Relaxed structures: Ni3Sn

In Ni3Sn, every Sn atom was replaced by Si, Ge or Sb. Each began in the structure of Ni3Sn, and the atoms and the lattice relaxed within its symmetry.

Ni3Sn (P63/mmc), relaxed in PBEsol+SOC (VASP):
{"group": "P6_3/mmc", "cell": {"a": 5.234, "c": 4.195}, "sites": [["Ni", "6h", 0.1595, 0.319, 0.25], ["Sn", "2d", "1/3", "2/3", 0.75]]}

Ni3Sn (P63/mmc), relaxed in BEEF-vdW (VASP):
{"group": "P6_3/mmc", "cell": {"a": 5.336, "c": 4.278}, "sites": [["Ni", "6h", 0.1599, 0.3198, 0.25], ["Sn", "2d", "1/3", "2/3", 0.75]]}

Ni3Si (P63/mmc), relaxed in BEEF-vdW (VASP):
{"group": "P6_3/mmc", "cell": {"a": 5.014, "c": 4.005}, "sites": [["Ni", "6h", 0.1684, 0.3369, 0.25], ["Si", "2d", "1/3", "2/3", 0.75]]}

Ni3Si (P63/mmc), relaxed in r2SCAN+SOC (our DFT code):
{"group": "P6_3/mmc", "cell": {"a": 4.936, "c": 3.95}, "sites": [["Ni", "6h", 0.1682, 0.3363, 0.25], ["Si", "2d", "1/3", "2/3", 0.75]]}

Ni3Ge (P63/mmc), relaxed in BEEF-vdW (VASP):
{"group": "P6_3/mmc", "cell": {"a": 5.108, "c": 4.102}, "sites": [["Ge", "2d", "1/3", "2/3", 0.75], ["Ni", "6h", 0.1662, 0.3325, 0.25]]}

Ni3Ge (P63/mmc), relaxed in r2SCAN+SOC (our DFT code):
{"group": "P6_3/mmc", "cell": {"a": 5.023, "c": 4.038}, "sites": [["Ge", "2d", "1/3", "2/3", 0.75], ["Ni", "6h", 0.1661, 0.3321, 0.25]]}

Ni3Sb (P63/mmc), relaxed in PBEsol+SOC (VASP):
{"group": "P6_3/mmc", "cell": {"a": 5.225, "c": 4.215}, "sites": [["Ni", "6h", 0.1621, 0.3243, 0.25], ["Sb", "2d", "1/3", "2/3", 0.75]]}

Ni3Sb (P63/mmc), relaxed in BEEF-vdW (VASP):
{"group": "P6_3/mmc", "cell": {"a": 5.322, "c": 4.293}, "sites": [["Ni", "6h", 0.1625, 0.3251, 0.25], ["Sb", "2d", "1/3", "2/3", 0.75]]}

Ni3Sb (P63/mmc), relaxed in r2SCAN+SOC (our DFT code):
{"group": "P6_3/mmc", "cell": {"a": 5.233, "c": 4.237}, "sites": [["Ni", "6h", 0.1623, 0.3247, 0.25], ["Sb", "2d", "1/3", "2/3", 0.75]]}

Ni3Ge (P63/mmc), held on the lattice of Ni3Sn, relaxed in r2SCAN (our DFT code):
{"group": "P6_3/mmc", "cell": {"a": 5.246, "c": 4.206}, "sites": [["Ge", "2d", "1/3", "2/3", 0.75], ["Ni", "6h", 0.1661, 0.3322, 0.25]]}

Ni3Ge (P63/mmc), held on the lattice of Ni3Sn, relaxed in PBEsol (our DFT code):
{"group": "P6_3/mmc", "cell": {"a": 5.231, "c": 4.192}, "sites": [["Ge", "2d", "1/3", "2/3", 0.75], ["Ni", "6h", 0.1659, 0.3319, 0.25]]}

Ni3Ge (P63/mmc), held on the lattice of Ni3Sn, relaxed in BEEF-vdW (VASP):
{"group": "P6_3/mmc", "cell": {"a": 5.335, "c": 4.277}, "sites": [["Ge", "2d", "1/3", "2/3", 0.75], ["Ni", "6h", 0.1663, 0.3327, 0.25]]}

Ni3Ge (P63/mmc), held on the lattice of Ni3Sn, relaxed in r2SCAN+SOC (our DFT code):
{"group": "P6_3/mmc", "cell": {"a": 5.245, "c": 4.205}, "sites": [["Ge", "2d", "1/3", "2/3", 0.75], ["Ni", "6h", 0.1661, 0.3321, 0.25]]}

Ni3Ge (P63/mmc), held on the lattice of Ni3Sn, relaxed in HSE06 (our DFT code):
{"group": "P6_3/mmc", "cell": {"a": 5.228, "c": 4.216}, "sites": [["Ge", "2d", "1/3", "2/3", 0.75], ["Ni", "6h", 0.1677, 0.3353, 0.25]]}
